Tetragonal MgCd3Cu8 from first principles

MgCd3Cu8 was modelled from MgCu2 (Fd-3m) by replacing 75% of the Mg by Cd in an ordered pattern.

How was it computed?
We optimised the atoms and lattice with plane-wave r2SCAN in VASP, keeping the symmetry. For comparison we relaxed it with the machine-learned potential MACE-MPA-0.

Computing times, on virtual CPUs of a shared AMD EPYC server
Method | k-points | One run
r2SCAN (VASP) | 9×9×6 | not given
r2SCAN (GPAW) | 9×9×6 | 4.8 min on 8 CPUs
MACE-MPA-0 | n/a | under 1 s on 1 CPU
One run is the wall time to compute the 12-atom cell from scratch, at fixed geometry with those k-points, plus any analysis of its bands, orbitals and charges, which differs between methods.

The density of states is a broadened average over interpolated bands, and can be 20% or more from the value at the Fermi level itself.

Where are the atoms?
The crystal is tetragonal (P-4m2). Its primitive cell in extended XYZ format, in Å:
12
Lattice="-3.506 -3.506 0 -3.506 3.506 0 0 0 -6.9749" pbc="T T T"
Cd 0 0 -3.472
Cd -3.506 0 -0.016
Cd -1.753 1.753 -5.231
Mg -1.753 -1.753 -1.744
Cu -4.386 0.88 -4.349
Cu -0.872 0.872 -0.879
Cu -0.88 -0.88 -6.113
Cu -4.378 -0.872 -2.609
Cu -2.626 -0.88 -4.349
Cu -2.634 2.634 -0.879
Cu -2.626 -2.626 -6.113
Cu -2.634 0.872 -2.609

What does the calculation predict?
Property | r2SCAN | MACE-MPA-0
Formation energy (eV/atom) | −0.036 | −0.039
Volume per atom (Å³) | 14.29 | 14.83
Bulk modulus (GPa) | n/a | 89
Density of states within 0.4 eV of E_F (states/eV per atom) | 0.35 | n/a

It has no band gap in r2SCAN, and the states at the Fermi level are mainly Cu d and Cu p.

What is known of its stability?
At 0 K, MACE-MPA-0 finds no imaginary vibration in a supercell of 48 atoms. Its r2SCAN energy of mixing from MgCu2 and CdCu2 in the Fd-3m structure is −10 meV/atom.